Relaxed structures: Li6SiWTe8

Biaxial strain was applied to Li6SiWTe8 in the (001) plane. Positive strain is tensile. Indices refer to the conventional cell of the ordered crystal (P-42m). The atoms and the rest of the lattice relaxed, so that the only stress is the imposed one.

Li6SiWTe8 (P-42m), -1.6% biaxial strain in the (001) plane, relaxed in PBE:
{"group": "P-42m", "cell": {"a": 6.564, "c": 13.184}, "sites": [["Li", "2e", 0, 0.5, 0], ["Li", "2f", 0, 0.5, 0.5], ["Li", "2g", 0, 0, 0.2636], ["Si", "1c", 0, 0, 0.5], ["Te", "4n", 0.2238, 0.2238, 0.1151], ["Te", "4n", 0.2244, 0.2244, 0.6122], ["W", "1a", 0, 0, 0]]}

Li6SiWTe8 (P-42m), -0.8% biaxial strain in the (001) plane, relaxed in PBE:
{"group": "P-42m", "cell": {"a": 6.618, "c": 13.154}, "sites": [["Li", "2e", 0, 0.5, 0], ["Li", "2f", 0, 0.5, 0.5], ["Li", "2g", 0, 0, 0.2638], ["Si", "1c", 0, 0, 0.5], ["Te", "4n", 0.2225, 0.2225, 0.1149], ["Te", "4n", 0.2231, 0.2231, 0.6118], ["W", "1a", 0, 0, 0]]}

Li6SiWTe8 (P-42m), +0.8% biaxial strain in the (001) plane, relaxed in PBE:
{"group": "P-42m", "cell": {"a": 6.724, "c": 13.099}, "sites": [["Li", "2e", 0, 0.5, 0], ["Li", "2f", 0, 0.5, 0.5], ["Li", "2g", 0, 0, 0.2642], ["Si", "1c", 0, 0, 0.5], ["Te", "4n", 0.2198, 0.2198, 0.1145], ["Te", "4n", 0.2205, 0.2205, 0.6109], ["W", "1a", 0, 0, 0]]}

Li6SiWTe8 (P-42m), +1.6% biaxial strain in the (001) plane, relaxed in PBE:
{"group": "P-42m", "cell": {"a": 6.778, "c": 13.07}, "sites": [["Li", "2e", 0, 0.5, 0], ["Li", "2f", 0, 0.5, 0.5], ["Li", "2g", 0, 0, 0.2645], ["Si", "1c", 0, 0, 0.5], ["Te", "4n", 0.2184, 0.2184, 0.1144], ["Te", "4n", 0.2193, 0.2193, 0.6105], ["W", "1a", 0, 0, 0]]}

Li6SiWTe8 (P-42m), +1.6% biaxial strain in the (001) plane, other dimensions held, relaxed in PBE:
{"group": "P-42m", "cell": {"a": 6.778, "c": 13.126}, "sites": [["Li", "2e", 0, 0.5, 0], ["Li", "2f", 0, 0.5, 0.5], ["Li", "2g", 0, 0, 0.2647], ["Si", "1c", 0, 0, 0.5], ["Te", "4n", 0.2183, 0.2183, 0.114], ["Te", "4n", 0.219, 0.219, 0.6103], ["W", "1a", 0, 0, 0]]}
